Relaxed structures: Zr8V

Biaxial strain was applied to Zr8V in the (001) plane. Positive strain is tensile. The atoms and the rest of the lattice relaxed, so that the only stress is the imposed one.

Zr8V (I4/mmm), unstable to distortion according to a learned potential, relaxed in r2SCAN (VASP):
{"group": "I4/mmm", "cell": {"a": 11.113, "c": 3.205}, "sites": [["V", "2a", 0, 0, 0], ["Zr", "8h", 0.1539, 0.1539, 0.5], ["Zr", "8i", 0, 0.3322, 0]]}

Zr8V (I4/mmm), -3% biaxial strain in the (001) plane, relaxed in r2SCAN (VASP):
{"group": "I4/mmm", "cell": {"a": 10.779, "c": 3.391}, "sites": [["V", "2a", 0, 0, 0], ["Zr", "8h", 0.1531, 0.1531, 0.5], ["Zr", "8i", 0, 0.3316, 0]]}

Zr8V (I4/mmm), -3% biaxial strain in the (001) plane, relaxed in PBEsol (GPAW):
{"group": "I4/mmm", "cell": {"a": 10.63, "c": 3.317}, "sites": [["V", "2a", 0, 0, 0], ["Zr", "8h", 0.1547, 0.1547, 0.5], ["Zr", "8i", 0, 0.3313, 0]]}

Zr8V (I4/mmm), -1.5% biaxial strain in the (001) plane, relaxed in r2SCAN (VASP):
{"group": "I4/mmm", "cell": {"a": 10.946, "c": 3.276}, "sites": [["V", "2a", 0, 0, 0], ["Zr", "8h", 0.1539, 0.1539, 0.5], ["Zr", "8i", 0, 0.3321, 0]]}

Zr8V (I4/mmm), -1.5% biaxial strain in the (001) plane, relaxed in PBEsol (GPAW):
{"group": "I4/mmm", "cell": {"a": 10.795, "c": 3.22}, "sites": [["V", "2a", 0, 0, 0], ["Zr", "8h", 0.1548, 0.1548, 0.5], ["Zr", "8i", 0, 0.3316, 0]]}

Zr8V (I4/mmm), +1.5% biaxial strain in the (001) plane, relaxed in r2SCAN (VASP):
{"group": "I4/mmm", "cell": {"a": 11.279, "c": 3.164}, "sites": [["V", "2a", 0, 0, 0], ["Zr", "8h", 0.1533, 0.1533, 0.5], ["Zr", "8i", 0, 0.3324, 0]]}

Zr8V (I4/mmm), +1.5% biaxial strain in the (001) plane, relaxed in PBEsol (GPAW):
{"group": "I4/mmm", "cell": {"a": 11.124, "c": 3.081}, "sites": [["V", "2a", 0, 0, 0], ["Zr", "8h", 0.1551, 0.1551, 0.5], ["Zr", "8i", 0, 0.3317, 0]]}

Zr8V (I4/mmm), +3% biaxial strain in the (001) plane, relaxed in r2SCAN (VASP):
{"group": "I4/mmm", "cell": {"a": 11.446, "c": 3.108}, "sites": [["V", "2a", 0, 0, 0], ["Zr", "8h", 0.1536, 0.1536, 0.5], ["Zr", "8i", 0, 0.3328, 0]]}

Zr8V (I4/mmm), +3% biaxial strain in the (001) plane, relaxed in PBEsol (GPAW):
{"group": "I4/mmm", "cell": {"a": 11.288, "c": 3.016}, "sites": [["V", "2a", 0, 0, 0], ["Zr", "8h", 0.1558, 0.1558, 0.5], ["Zr", "8i", 0, 0.3322, 0]]}

Zr8V (I4/mmm), +3% biaxial strain in the (001) plane, other dimensions held, relaxed in r2SCAN (VASP):
{"group": "I4/mmm", "cell": {"a": 11.446, "c": 3.205}, "sites": [["V", "2a", 0, 0, 0], ["Zr", "8h", 0.152, 0.152, 0.5], ["Zr", "8i", 0, 0.3328, 0]]}

Zr8V (I4/mmm), +3% biaxial strain in the (001) plane, other dimensions held, relaxed in PBEsol (GPAW):
{"group": "I4/mmm", "cell": {"a": 11.288, "c": 3.138}, "sites": [["V", "2a", 0, 0, 0], ["Zr", "8h", 0.1535, 0.1535, 0.5], ["Zr", "8i", 0, 0.3319, 0]]}
